Crystal record: Mg4CuZnGa2 (R-3m)

Mg4CuZnGa2 was built from Sc4CuZnGa2 (R-3m) by replacing Sc by Mg.

Structure relaxed by r2SCAN in the program VASP. Relaxed separately: the machine-learned potential PET-OMat-S.

Computing times, on virtual CPUs of a shared Intel Xeon server
Method | k-points | One run
r2SCAN (VASP) | 9×9×9 | not given
r2SCAN (GPAW) | 9×9×9 | 13 min on 8 CPUs
PET-OMat-S | n/a | under 1 s on 1 CPU
One run is the wall time to compute the 8-atom cell from scratch, at fixed geometry with those k-points, plus any analysis of its bands, orbitals and charges, which differs between methods.

A machine-learned potential finds that this structure, once disturbed, distorts and gains at least 31 meV per atom. The density of states is a broadened average over interpolated bands, and can be 20% or more from the value at the Fermi level itself.

data_Mg4CuZnGa2
_symmetry_space_group_name_H-M 'R-3m'
_symmetry_Int_Tables_number 166
_cell_length_a 4.599
_cell_length_b 4.599
_cell_length_c 22.567
_cell_angle_alpha 90
_cell_angle_beta 90
_cell_angle_gamma 120
loop_
_atom_site_label
_atom_site_fract_x
_atom_site_fract_y
_atom_site_fract_z
Mg1 0 0 0.1229
Mg2 0 0 0.3731
Cu1 0 0 0
Zn1 0 0 0.5
Ga1 0 0 0.2502

Method | Formation energy (eV/atom) | Volume per atom (Å³) | Density of states at E_F (states/eV per atom)
r2SCAN | −0.092 | 17.22 | 0.30
PET-OMat-S | −0.082 | 17.86 | n/a

It has no band gap in r2SCAN.

At 0 K, PET-OMat-S finds almost no stiffness against one strain.